Computed properties of Ge13SiC2 (Cm)

The starting structure is that of Ge (P6_3/mmc), with 1/8 of the Ge replaced by C and 1/16 of the Ge replaced by Si in one ordered arrangement.

How was it computed?
We optimised the atoms and lattice with plane-wave r2SCAN, keeping the symmetry. For comparison we relaxed it with PBEsol.

Computing times, on virtual CPUs of a shared AMD EPYC server
Method | k-points | One run
r2SCAN | 6×4×6 | 2.3 min on 2 CPUs
PBEsol | 6×4×6 | 2.5 min on 1 CPU
r2SCAN (second run) | 6×4×6 | 72 s on 2 CPUs
HSE06 | 6×4×6 | 91 s on 12 CPUs
HSEsol | 6×4×6 | 2.9 min on 12 CPUs
One run is the wall time to compute the 16-atom cell from scratch, at fixed geometry with those k-points, plus any analysis of its bands, orbitals and charges, which differs between methods.

The formation energy's elemental references include diamond-cubic C. The hardness isn't simulated, but is estimated as 0.151 times the shear modulus, by Teter's empirical rule. In tests on known covalent crystals, that was typically within 20% of the measured hardness, and at times 50% off. It leaves out the hardening of real samples by alloying, dopants and other defects.

Where are the atoms?
The crystal is monoclinic, Cm (No. 8), with a = 25.713 Å, b = 3.810 Å, c = 6.600 Å, β = 104.5°. Its sites are C 2a (0.6959, 0, 0.706), 2a (0.0834, 0, 0.739); Si 2a (0.9283, 0, 0.255); Ge 2a (0.7780, 0, 0.789), 2a (0.5546, 0, 0.582), 2a (0.9584, 0, 0.948), 2a (0.8313, 0, 0.153), 2a (0.1662, 0, 0.812), 2a (0.2981, 0, 0.293), 2a (0.2029, 0, 0.204), 2a (0.0561, 0, 0.006), 2a (0.4556, 0, 0.466), 2a (0.3176, 0, 0.663), 2a (0.6769, 0, 0.385), 2a (0.5809, 0, 0.242), 2a (0.4158, 0, 0.759).

What does the calculation predict?
Method | Formation energy (eV/atom) | Volume per atom (Å³) | Bulk modulus (GPa) | Vickers hardness estimate (GPa)
r2SCAN | 0.304 | 19.56 | 83 | 9.1
PBEsol | 0.296 | 19.43 | 80 | 8.1

It has no band gap in r2SCAN. The tight-binding model GFN1-xTB disagrees on the volume per atom, giving 21.04 Å³.

What is known of its stability?
At 0 K, PBEsol finds no imaginary vibration at the zone centre. In r2SCAN it is unstable against its elements.